Relaxed structures: ZnSnSb2

In ZnSnSb2, one Sn atom in 8 was replaced by Al or In. All runs used one cell of 32 atoms, in which the atoms and the lattice relaxed.

Al substituting for Sn in ZnSnSb2 (I-42d), 1 in 8, relaxed in r2SCAN (VASP):
{"group": "I-4", "cell": {"a": 8.872, "c": 25.305}, "sites": [["Al", "2b", 0, 0, 0.5], ["Sb", "8g", 0.0128, 0.2515, 0.4411], ["Sb", "8g", 0.0132, 0.265, 0.9376], ["Sb", "8g", 0.0135, 0.763, 0.1867], ["Sb", "8g", 0.0139, 0.7636, 0.6871], ["Sn", "2a", 0, 0, 0], ["Sn", "2c", 0, 0.5, 0.25], ["Sn", "2d", 0, 0.5, 0.75], ["Sn", "8g", 0.2461, 0.7502, 0.3763], ["Zn", "4e", 0, 0, 0.2497], ["Zn", "4f", 0, 0.5, 0.0023], ["Zn", "8g", 0.2453, 0.2507, 0.3767]]}

Al substituting for Sn in ZnSnSb2 (I-42d), 1 in 8, relaxed in PBEsol (VASP):
{"group": "I-4", "cell": {"a": 8.824, "c": 25.172}, "sites": [["Al", "2b", 0, 0, 0.5], ["Sb", "8g", 0.0133, 0.2523, 0.4411], ["Sb", "8g", 0.0139, 0.7641, 0.1868], ["Sb", "8g", 0.0148, 0.2661, 0.9376], ["Sb", "8g", 0.015, 0.7644, 0.687], ["Sn", "2a", 0, 0, 0], ["Sn", "2c", 0, 0.5, 0.25], ["Sn", "2d", 0, 0.5, 0.75], ["Sn", "8g", 0.2466, 0.7504, 0.3763], ["Zn", "4e", 0, 0, 0.2498], ["Zn", "4f", 0, 0.5, 0.0024], ["Zn", "8g", 0.2448, 0.2514, 0.3765]]}

In substituting for Sn in ZnSnSb2 (I-42d), 1 in 8, relaxed in r2SCAN (VASP):
{"group": "I-4", "cell": {"a": 8.901, "c": 25.426}, "sites": [["In", "2b", 0, 0, 0.5], ["Sb", "8g", 0.0131, 0.7655, 0.1884], ["Sb", "8g", 0.0131, 0.2639, 0.9377], ["Sb", "8g", 0.0133, 0.7619, 0.6864], ["Sb", "8g", 0.0135, 0.2616, 0.4377], ["Sn", "2a", 0, 0, 0], ["Sn", "2c", 0, 0.5, 0.25], ["Sn", "2d", 0, 0.5, 0.75], ["Sn", "8g", 0.2478, 0.2516, 0.1245], ["Zn", "4e", 0, 0, 0.2518], ["Zn", "4f", 0, 0.5, 0.0014], ["Zn", "8g", 0.2467, 0.7487, 0.1246]]}
